Relaxed structures: Ag2HfS2Se

A uniaxial stress strained Ag2HfS2Se along [010]. Positive strain is tensile. Indices refer to the conventional cell of the ordered crystal (C2/m). The atoms and the rest of the lattice relaxed, so that the only stress is the imposed one.

Ag2HfS2Se (C2/m), relaxed in HSE06 (VASP):
{"group": "C2/m", "cell": {"a": 19.588, "b": 3.848, "c": 7.373, "beta": 90.82}, "sites": [["Ag", "4i", 0.0213, 0, 0.1878], ["Ag", "4i", 0.1933, 0.5, 0.5008], ["Hf", "4i", 0.1504, 0.5, 0.0693], ["S", "4i", 0.083, 0.5, 0.3374], ["S", "4i", 0.1047, 0, 0.8841], ["Se", "4i", 0.2411, 0, 0.1954]]}

Ag2HfS2Se (C2/m), relaxed in r2SCAN (VASP):
{"group": "C2/m", "cell": {"a": 19.534, "b": 3.839, "c": 7.27, "beta": 90.37}, "sites": [["Ag", "4i", 0.0214, 0, 0.1875], ["Ag", "4i", 0.1943, 0.5, 0.4986], ["Hf", "4i", 0.1493, 0.5, 0.0674], ["S", "4i", 0.0817, 0.5, 0.3427], ["S", "4i", 0.1045, 0, 0.8768], ["Se", "4i", 0.24, 0, 0.1957]]}

Ag2HfS2Se (C2/m), -2% uniaxial strain along [010], relaxed in HSE06 (VASP):
{"group": "C2/m", "cell": {"a": 19.724, "b": 3.771, "c": 7.431, "beta": 90.98}, "sites": [["Ag", "4i", 0.0202, 0, 0.1862], ["Ag", "4i", 0.1929, 0.5, 0.5024], ["Hf", "4i", 0.1508, 0.5, 0.0738], ["S", "4i", 0.0837, 0.5, 0.3388], ["S", "4i", 0.1046, 0, 0.8859], ["Se", "4i", 0.2422, 0, 0.1954]]}

Ag2HfS2Se (C2/m), -2% uniaxial strain along [010], relaxed in PBEsol (VASP):
{"group": "C2/m", "cell": {"a": 19.259, "b": 3.741, "c": 7.164, "beta": 90.44}, "sites": [["Ag", "4i", 0.0253, 0, 0.1814], ["Ag", "4i", 0.1957, 0.5, 0.4882], ["Hf", "4i", 0.1469, 0.5, 0.0732], ["S", "4i", 0.0791, 0.5, 0.355], ["S", "4i", 0.1027, 0, 0.8719], ["Se", "4i", 0.2417, 0, 0.1955]]}

Ag2HfS2Se (C2/m), -2% uniaxial strain along [010], relaxed in r2SCAN (VASP):
{"group": "C2/m", "cell": {"a": 19.662, "b": 3.763, "c": 7.324, "beta": 90.44}, "sites": [["Ag", "4i", 0.0201, 0, 0.1862], ["Ag", "4i", 0.1939, 0.5, 0.5], ["Hf", "4i", 0.1496, 0.5, 0.0719], ["S", "4i", 0.0823, 0.5, 0.3442], ["S", "4i", 0.1045, 0, 0.8787], ["Se", "4i", 0.241, 0, 0.1959]]}

Ag2HfS2Se (C2/m), -1% uniaxial strain along [010], relaxed in HSE06 (VASP):
{"group": "C2/m", "cell": {"a": 19.648, "b": 3.81, "c": 7.399, "beta": 90.81}, "sites": [["Ag", "4i", 0.0209, 0, 0.1867], ["Ag", "4i", 0.193, 0.5, 0.5016], ["Hf", "4i", 0.1506, 0.5, 0.0717], ["S", "4i", 0.0832, 0.5, 0.3385], ["S", "4i", 0.1047, 0, 0.8851], ["Se", "4i", 0.2416, 0, 0.1956]]}

Ag2HfS2Se (C2/m), -1% uniaxial strain along [010], relaxed in PBEsol (VASP):
{"group": "C2/m", "cell": {"a": 19.204, "b": 3.779, "c": 7.133, "beta": 90.42}, "sites": [["Ag", "4i", 0.0258, 0, 0.1824], ["Ag", "4i", 0.196, 0.5, 0.487], ["Hf", "4i", 0.1466, 0.5, 0.0707], ["S", "4i", 0.0788, 0.5, 0.3542], ["S", "4i", 0.1028, 0, 0.8706], ["Se", "4i", 0.2411, 0, 0.1954]]}

Ag2HfS2Se (C2/m), -1% uniaxial strain along [010], relaxed in r2SCAN (VASP):
{"group": "C2/m", "cell": {"a": 19.6, "b": 3.801, "c": 7.297, "beta": 90.41}, "sites": [["Ag", "4i", 0.0207, 0, 0.1869], ["Ag", "4i", 0.1941, 0.5, 0.4993], ["Hf", "4i", 0.1495, 0.5, 0.0696], ["S", "4i", 0.082, 0.5, 0.3434], ["S", "4i", 0.1045, 0, 0.8777], ["Se", "4i", 0.2405, 0, 0.1958]]}

Ag2HfS2Se (C2/m), +1% uniaxial strain along [010], relaxed in HSE06 (VASP):
{"group": "C2/m", "cell": {"a": 19.52, "b": 3.887, "c": 7.35, "beta": 90.79}, "sites": [["Ag", "4i", 0.0221, 0, 0.1882], ["Ag", "4i", 0.1934, 0.5, 0.5006], ["Hf", "4i", 0.1502, 0.5, 0.0671], ["S", "4i", 0.0827, 0.5, 0.3366], ["S", "4i", 0.1048, 0, 0.8833], ["Se", "4i", 0.2406, 0, 0.1952]]}

Ag2HfS2Se (C2/m), +1% uniaxial strain along [010], relaxed in PBEsol (VASP):
{"group": "C2/m", "cell": {"a": 19.095, "b": 3.855, "c": 7.076, "beta": 90.48}, "sites": [["Ag", "4i", 0.0271, 0, 0.1838], ["Ag", "4i", 0.1968, 0.5, 0.4844], ["Hf", "4i", 0.1462, 0.5, 0.0654], ["S", "4i", 0.0784, 0.5, 0.352], ["S", "4i", 0.1028, 0, 0.8681], ["Se", "4i", 0.24, 0, 0.1951]]}

Ag2HfS2Se (C2/m), +1% uniaxial strain along [010], relaxed in r2SCAN (VASP):
{"group": "C2/m", "cell": {"a": 19.472, "b": 3.878, "c": 7.243, "beta": 90.36}, "sites": [["Ag", "4i", 0.0219, 0, 0.1883], ["Ag", "4i", 0.1946, 0.5, 0.4977], ["Hf", "4i", 0.1491, 0.5, 0.0647], ["S", "4i", 0.0815, 0.5, 0.3416], ["S", "4i", 0.1045, 0, 0.8755], ["Se", "4i", 0.2395, 0, 0.1956]]}

Ag2HfS2Se (C2/m), +2% uniaxial strain along [010], relaxed in HSE06 (VASP):
{"group": "C2/m", "cell": {"a": 19.455, "b": 3.925, "c": 7.327, "beta": 90.78}, "sites": [["Ag", "4i", 0.0227, 0, 0.1889], ["Ag", "4i", 0.1935, 0.5, 0.5], ["Hf", "4i", 0.15, 0.5, 0.0648], ["S", "4i", 0.0825, 0.5, 0.3355], ["S", "4i", 0.1048, 0, 0.8824], ["Se", "4i", 0.2401, 0, 0.1951]]}

Ag2HfS2Se (C2/m), +2% uniaxial strain along [010], relaxed in PBEsol (VASP):
{"group": "C2/m", "cell": {"a": 19.043, "b": 3.893, "c": 7.046, "beta": 90.51}, "sites": [["Ag", "4i", 0.0277, 0, 0.1846], ["Ag", "4i", 0.1972, 0.5, 0.4831], ["Hf", "4i", 0.1459, 0.5, 0.0627], ["S", "4i", 0.0782, 0.5, 0.3509], ["S", "4i", 0.1028, 0, 0.8668], ["Se", "4i", 0.2395, 0, 0.1949]]}

Ag2HfS2Se (C2/m), +2% uniaxial strain along [010], relaxed in r2SCAN (VASP):
{"group": "C2/m", "cell": {"a": 19.412, "b": 3.916, "c": 7.215, "beta": 90.35}, "sites": [["Ag", "4i", 0.0226, 0, 0.189], ["Ag", "4i", 0.1949, 0.5, 0.4968], ["Hf", "4i", 0.1488, 0.5, 0.0621], ["S", "4i", 0.0812, 0.5, 0.3405], ["S", "4i", 0.1045, 0, 0.8743], ["Se", "4i", 0.239, 0, 0.1954]]}

Ag2HfS2Se (C2/m), +2% uniaxial strain along [010], other dimensions held, relaxed in HSE06 (VASP):
{"group": "C2/m", "cell": {"a": 19.582, "b": 3.925, "c": 7.376, "beta": 90.8}, "sites": [["Ag", "4i", 0.0224, 0, 0.1889], ["Ag", "4i", 0.1937, 0.5, 0.5007], ["Hf", "4i", 0.1506, 0.5, 0.0652], ["S", "4i", 0.0834, 0.5, 0.3338], ["S", "4i", 0.1047, 0, 0.8851], ["Se", "4i", 0.2405, 0, 0.195]]}

Ag2HfS2Se (C2/m), +2% uniaxial strain along [010], other dimensions held, relaxed in PBEsol (VASP):
{"group": "C2/m", "cell": {"a": 19.148, "b": 3.893, "c": 7.105, "beta": 90.45}, "sites": [["Ag", "4i", 0.0278, 0, 0.1837], ["Ag", "4i", 0.1972, 0.5, 0.4835], ["Hf", "4i", 0.1464, 0.5, 0.064], ["S", "4i", 0.079, 0.5, 0.3493], ["S", "4i", 0.1026, 0, 0.8705], ["Se", "4i", 0.2398, 0, 0.1953]]}

Ag2HfS2Se (C2/m), +2% uniaxial strain along [010], other dimensions held, relaxed in r2SCAN (VASP):
{"group": "C2/m", "cell": {"a": 19.539, "b": 3.916, "c": 7.272, "beta": 90.42}, "sites": [["Ag", "4i", 0.0225, 0, 0.1881], ["Ag", "4i", 0.195, 0.5, 0.4974], ["Hf", "4i", 0.1494, 0.5, 0.0629], ["S", "4i", 0.0823, 0.5, 0.3387], ["S", "4i", 0.1043, 0, 0.8776], ["Se", "4i", 0.2394, 0, 0.1953]]}
